Orthorhombic Hf4Ir4Co2Ni2Al3Ga from first principles

Hf4Ir4Co2Ni2Al3Ga was built from Hf2Ir2CoNiAl2 (P-4m2) by replacing 25% of the Al by Ga in an ordered pattern.

PBEsol: plane-wave DFT (VASP), gave the structure
MACE-MPA-0: machine-learned potential, relaxed for itself
r2SCAN: meta-GGA DFT (VASP), at the PBEsol geometry

Computing times, on virtual CPUs of a shared Intel Xeon server
Method | k-points | One run
PBEsol (VASP) | 5×5×5 | not given
r2SCAN (VASP) | 5×5×5 | not given
MACE-MPA-0 | n/a | under 1 s on 1 CPU
PBEsol+DMFT (w2dynamics) | 6×6×6 | 17 min on 8 CPUs
One run is the wall time to compute the 16-atom cell from scratch, at fixed geometry with those k-points, plus any analysis of its bands, orbitals and charges, which differs between methods. DMFT's k-points and times are for primitive cells, which can have fewer atoms, and one run covers its bands and all the iterations of its loop.

Bulk Hf4Ir4Co2Ni2Al3Ga was computed with parallel spins. At its relaxed geometry under PBEsol, one antiparallel start ends about 40 meV per magnetic atom higher, and no other order was tried.

The crystal is orthorhombic (Fmm2). Its primitive cell in POSCAR format:
Hf4Ir4Co2Ni2Al3Ga
1.0
-4.351 0 -4.3503
-4.351 0 4.3503
4.351 6.1586 0
Ga Al Co Ni Hf Ir
1 3 2 2 4 4
Direct
0.6253 0.1253 0.7505
0.1254 0.6254 0.7508
0.8747 0.8747 0.2495
0.3747 0.3747 0.2495
0.0022 0.998 0.0002
0.498 0.5022 0.0002
0.2466 0.7466 0.4996
0.753 0.253 0.4996
0.3773 0.8773 0.2546
0.8729 0.3729 0.2458
0.125 0.125 0.7499
0.625 0.625 0.7499
0.004 0.504 0.0016
0.4976 0.9976 0.0016
0.2459 0.2525 0.4984
0.7525 0.7459 0.4984

At 0 K, MACE-MPA-0 finds no imaginary vibration in a supercell of 64 atoms.

Property | Method and value
Formation energy (eV/atom) | PBEsol gives −0.771, MACE-MPA-0 gives −0.756
Spin moment per atom (μB) | PBEsol gives 0.14, r2SCAN gives 0.18
Volume per atom (Å³) | PBEsol gives 14.57, MACE-MPA-0 gives 15.02
Bulk modulus (GPa) | MACE-MPA-0 gives 197

It has no band gap in PBEsol, and the states at the Fermi level are mainly Ir d, Ni d and Co d. Dynamical mean-field theory (PBEsol+DMFT in w2dynamics; U = 7.3 eV and J = 0.88 eV on Co d; U = 8.5 eV and J = 0.93 eV on Ni d) describes the paramagnet at 600 K. Such results depend on U and J. The paramagnet is a metal whose quasiparticles are damped, so its mass enhancement is rough. It has a mass enhancement of 1.9 and unscreened d moments of up to 0.7 μB.